Trigonal Co5Pt4Ni from first principles

This crystal was modelled from Co5Pd4Ni (P3m1; itself made from Co by substitution) by replacing Pd by Pt.

PBEsol: plane-wave DFT (VASP), gave the structure
MACE-MPA-0: machine-learned potential, relaxed for itself
MS-B86bl: meta-GGA DFT (VASP), at the PBEsol geometry

Computing times, on virtual CPUs of a shared Intel Xeon server
Method | k-points | One run
PBEsol (VASP) | 14×14×2 | not given
MS-B86bl (VASP) | 14×14×2 | not given
r2SCAN (Quantum ESPRESSO) | 14×14×2 | 10 min on 16 CPUs
MACE-MPA-0 | n/a | under 1 s on 1 CPU
PBEsol+DMFT (w2dynamics) | 20×20×2 | not given
One run is the wall time to compute the 10-atom cell from scratch, at fixed geometry with those k-points, plus any analysis of its bands, orbitals and charges, which differs between methods. DMFT's k-points and times are for primitive cells, which can have fewer atoms, and one run covers its bands and all the iterations of its loop.

MS-B86bl is a meta-GGA “made simple”, meant for molecules on metals. The density of states is a broadened average over interpolated bands, and can be 20% or more from the value at the Fermi level itself. The spins were started parallel, and another order may lie lower.

data_Co5Pt4Ni
_symmetry_space_group_name_H-M 'P3m1'
_symmetry_Int_Tables_number 156
_cell_length_a 2.641
_cell_length_b 2.641
_cell_length_c 20.903
_cell_angle_alpha 90
_cell_angle_beta 90
_cell_angle_gamma 120
loop_
_atom_site_label
_atom_site_fract_x
_atom_site_fract_y
_atom_site_fract_z
Co1 0.3333 0.6667 0.0631
Co2 0.6667 0.3333 0.1514
Co3 0.6667 0.3333 0.3572
Co4 0.6667 0.3333 0.5384
Co5 0.6667 0.3333 0.7425
Ni1 0.3333 0.6667 0.4477
Pt1 0.3333 0.6667 0.2546
Pt2 0.3333 0.6667 0.6405
Pt3 0.3333 0.6667 0.8429
Pt4 0.6667 0.3333 0.9618

Property | PBEsol | MACE-MPA-0 | MS-B86bl
Formation energy (eV/atom) | 0.023 | 0.018 | n/a
Spin moment per atom (μB) | 1.09 | n/a | 1.13
Volume per atom (Å³) | 12.62 | 13.30 | n/a
Bulk modulus (GPa) | n/a | 219 | n/a
Density of states at E_F (states/eV per atom) | 0.94 | n/a | 0.79

It has no band gap in PBEsol, and the states at the Fermi level are mainly Co d and Pt d. In Quantum ESPRESSO, PBEsol converged to another spin state. Dynamical mean-field theory (PBEsol+DMFT in w2dynamics; U = 7.3 eV and J = 0.88 eV on Co d; U = 8.5 eV and J = 0.93 eV on Ni d) describes the paramagnet at 600 K. Such results depend on U and J. The paramagnet is a metal whose quasiparticles are damped, so its mass enhancement is rough. It has a mass enhancement of 2.9 and unscreened d moments of up to 1.5 μB.

At 0 K, MACE-MPA-0 finds no imaginary vibration at the zone centre. In PBEsol it is unstable against its elements.